Tetragonal TiMo3C2N2 from first principles

TiMo3C2N2 was modelled from TiNb3C2N2 (I4/mmm; itself made from NbN by substitution) by replacing Nb by Mo.

Method
We optimised the atoms and lattice with plane-wave r2SCAN in our DFT code, keeping the symmetry. We then ran the hybrid HSE06 (our DFT code) on the result. For comparison we relaxed it with PBEsol (our DFT code).

Computing times, on virtual CPUs of a shared AMD EPYC server
Method | k-points | One run
r2SCAN (our DFT code) | 12×12×12 | 48 s on 1 CPU
r2SCAN (VASP) | 12×12×12 | not given
PBEsol (our DFT code) | 12×12×12 | 50 s on 1 CPU
r2SCAN-L (VASP) | 12×12×12 | not given
r2SCAN+SOC (our DFT code) | 12×12×12 | 3.1 min on 4 CPUs
HSE06 (our DFT code) | 10×10×10 | 43 s on 8 CPUs
HSE12s (our DFT code) | 10×10×10 | 55 s on 8 CPUs
One run is the wall time to compute the 8-atom cell from scratch, at fixed geometry with those k-points, plus any analysis of its bands, orbitals and charges, which differs between methods.

A machine-learned potential finds that this structure, once disturbed, distorts and gains at least 53 meV per atom. The formation energy's elemental references include diamond-cubic C. HSE06 tends to make a metal's bands too wide and its moments too large, so a GGA is often nearer to measurement. The density of states is a broadened average over interpolated bands, and can be 20% or more from the value at the Fermi level itself.

Properties
Property | r2SCAN | HSE06 | PBEsol
Formation energy (eV/atom) | −0.441 | n/a | −0.478
Volume per atom (Å³) | 10.08 | n/a | 9.88
Density of states at E_F (states/eV per atom) | 0.59 | 0.48 | 0.59
Highest phonon at Γ (cm⁻¹) | n/a | n/a | 593

It has no band gap in r2SCAN, and the states at the Fermi level are mainly Mo d. It has none in HSE06 or HSE12s either.

Stability
At 0 K, PBEsol finds it unstable against strain.

Structure
The crystal is tetragonal (I4/mmm). Its primitive cell in JSON:
{"lattice_angstrom": [[-2.1552, 2.1552, 4.3413], [2.1552, -2.1552, 4.3413], [2.1552, 2.1552, -4.3413]], "species": ["C", "C", "N", "N", "Ti", "Mo", "Mo", "Mo"], "fractional": [[0.7455, 0.7455, 0.0], [0.2545, 0.2545, 0.0], [0.0, 0.5, 0.5], [0.5, 0.0, 0.5], [0.5, 0.5, 0.0], [0.0, 0.0, 0.0], [0.25, 0.75, 0.5], [0.75, 0.25, 0.5]]}